HfAuCuAl (F-43m)

HfAuCuAl was modelled from HfIrCuAl (F-43m) by replacing Ir by Au.

How was it computed?
We optimised the atoms and lattice with plane-wave r2SCAN in our DFT code, keeping the symmetry. For comparison we relaxed it with the hybrid HSE06 (our DFT code).

Computing times, on virtual CPUs of a shared AMD EPYC server
Method | k-points | One run
r2SCAN (our DFT code) | 10×10×10 | 26 s on 1 CPU
MS0 (VASP) | 10×10×10 | not given
r2SCAN+SOC (our DFT code) | 10×10×10 | 52 s on 1 CPU
HSE06 (our DFT code) | 8×8×8 | 42 s on 4 CPUs
HISS (our DFT code) | 8×8×8 | 45 s on 4 CPUs
One run is the wall time to compute the 4-atom cell from scratch, at fixed geometry with those k-points, plus any analysis of its bands, orbitals and charges, which differs between methods.

The plasma energy is the unscreened one, from the bands' slopes on the Fermi surface, which was sampled on a fine grid of its own, and not on the k-mesh. It is not the plasmon's energy, which is shifted by transitions between bands. Among metals that have been measured, Drude fits to optical data mostly come within 10% of such values for simple and noble metals. They are up to about 40% lower for transition metals and their compounds, and lower still for strongly correlated ones. Spin-orbit coupling can matter with Au and Hf: in tests on metals with 5d elements, it lowered the plasma energy by 5% typically and 17% at most. The product ρλ of resistivity and mean free path follows from the Fermi surface alone, which was sampled on a fine grid of its own, and not on the k-mesh. It assumes one mean free path λ for all electrons, and gives neither ρ nor λ by itself. The smaller it is, the less resistivity a thin film's or wire's surfaces add. As a guide to real films it is rough: among metals that have been measured, fits to resistivity against thickness match it for some, and are larger for most, at times tenfold. Spin-orbit coupling can matter with Au and Hf: in tests on W and Pt, it raised ρλ by 10 to 25%. HSE06 tends to make a metal's bands too wide and its moments too large, so a GGA is often nearer to measurement.

Where are the atoms?
The crystal is cubic (F-43m). Its primitive cell in JSON:
{"lattice_angstrom": [[0.0, 3.196, 3.196], [3.196, 0.0, 3.196], [3.196, 3.196, 0.0]], "species": ["Al", "Cu", "Hf", "Au"], "fractional": [[0.5, 0.5, 0.5], [0.25, 0.25, 0.25], [0.0, 0.0, 0.0], [0.75, 0.75, 0.75]]}

What does the calculation predict?
Property | Method and value
Formation energy (eV/atom) | r2SCAN gives −0.418, HSE06 gives −0.424
Volume per atom (Å³) | r2SCAN gives 16.32, HSE06 gives 16.49
Drude plasma energy (mean over directions), in eV | r2SCAN gives 5.58
Resistivity times mean free path, ρλ (mean over directions), in 10⁻¹⁶ Ω m² | r2SCAN gives 13.2

It has no band gap in r2SCAN. It has none in HSE06 or HISS either.

What is known of its stability?
At 0 K, PBEsol in our DFT code finds an imaginary vibration in a supercell of 256 atoms, which may only come from too few k-points, though PBEsol in the program VASP finds no imaginary vibration at the zone centre.